Relaxed structures: Hf2SSe2Te

One point defect at a time was put into Hf2SSe2Te: Se-on-S antisite; S-on-Te antisite. The perfect cell has 24 atoms. Its lattice was held, and the atoms relaxed.

Hf2SSe2Te (P3m1), relaxed in r2SCAN+D3(BJ) (VASP):
{"group": "P3m1", "cell": {"a": 3.664, "c": 13.029}, "sites": [["Hf", "1a", 0, 0, 0.2523], ["Hf", "1a", 0, 0, 0.763], ["S", "1c", "2/3", "1/3", 0.3653], ["Se", "1b", "1/3", "2/3", 0.8845], ["Se", "1c", "2/3", "1/3", 0.122], ["Te", "1b", "1/3", "2/3", 0.6129]]}

A neutral Se-on-S antisite in Hf2SSe2Te (P3m1), 24-atom cell, relaxed in r2SCAN+D3(BJ) (VASP):
{"group": "P3m1", "cell": {"a": 7.328, "c": 13.029}, "sites": [["Hf", "1a", 0, 0, 0.2337], ["Hf", "1a", 0, 0, 0.7476], ["Hf", "3d", 0.5001, 0.0002, 0.237], ["Hf", "3d", 0.5017, 0.0034, 0.7508], ["S", "3d", 0.334, 0.167, 0.6365], ["Se", "1b", "1/3", "2/3", 0.6247], ["Se", "1b", "1/3", "2/3", 0.8773], ["Se", "1c", "2/3", "1/3", 0.1155], ["Se", "3d", 0.1673, 0.3346, 0.1144], ["Se", "3d", 0.3321, 0.166, 0.8802], ["Te", "1c", "2/3", "1/3", 0.3872], ["Te", "3d", 0.1657, 0.3315, 0.3858]]}

A neutral Se-on-S antisite in Hf2SSe2Te (P3m1), 24-atom cell, relaxed in PBE+D3(BJ) (VASP):
{"group": "P3m1", "cell": {"a": 7.247, "c": 12.691}, "sites": [["Hf", "1c", "2/3", "1/3", 0.2322], ["Hf", "1c", "2/3", "1/3", 0.7477], ["Hf", "3d", 0.1667, 0.3334, 0.2367], ["Hf", "3d", 0.1686, 0.3372, 0.75], ["S", "3d", 0.0005, 0.5003, 0.6317], ["Se", "1a", 0, 0, 0.619], ["Se", "1a", 0, 0, 0.8817], ["Se", "1b", "1/3", "2/3", 0.1101], ["Se", "3d", 0.3315, 0.1657, 0.1085], ["Se", "3d", 0.5006, 0.0012, 0.885], ["Te", "1b", "1/3", "2/3", 0.3949], ["Te", "3d", 0.3361, 0.1681, 0.393]]}

A neutral S-on-Te antisite in Hf2SSe2Te (P3m1), 24-atom cell, relaxed in r2SCAN+D3(BJ) (VASP):
{"group": "P3m1", "cell": {"a": 7.328, "c": 13.029}, "sites": [["Hf", "1b", "1/3", "2/3", 0.2357], ["Hf", "1b", "1/3", "2/3", 0.7459], ["Hf", "3d", 0.3259, 0.163, 0.2435], ["Hf", "3d", 0.3331, 0.1666, 0.7475], ["S", "1a", 0, 0, 0.3583], ["S", "1c", "2/3", "1/3", 0.6347], ["S", "3d", 0.1659, 0.3317, 0.6337], ["Se", "1a", 0, 0, 0.1121], ["Se", "1c", "2/3", "1/3", 0.878], ["Se", "3d", 0.1673, 0.3347, 0.8772], ["Se", "3d", 0.5012, 0.0024, 0.1195], ["Te", "3d", 0.0009, 0.5004, 0.3903]]}

A neutral S-on-Te antisite in Hf2SSe2Te (P3m1), 24-atom cell, relaxed in PBE+D3(BJ) (VASP):
{"group": "P3m1", "cell": {"a": 7.247, "c": 12.691}, "sites": [["Hf", "1b", "1/3", "2/3", 0.2323], ["Hf", "1b", "1/3", "2/3", 0.7464], ["Hf", "3d", 0.3256, 0.1628, 0.2439], ["Hf", "3d", 0.3328, 0.1664, 0.7468], ["S", "1a", 0, 0, 0.3638], ["S", "1c", "2/3", "1/3", 0.6299], ["S", "3d", 0.1659, 0.3318, 0.6291], ["Se", "1a", 0, 0, 0.1074], ["Se", "1c", "2/3", "1/3", 0.8826], ["Se", "3d", 0.1672, 0.3344, 0.8822], ["Se", "3d", 0.5016, 0.0032, 0.1134], ["Te", "3d", 0.0008, 0.5004, 0.3971]]}
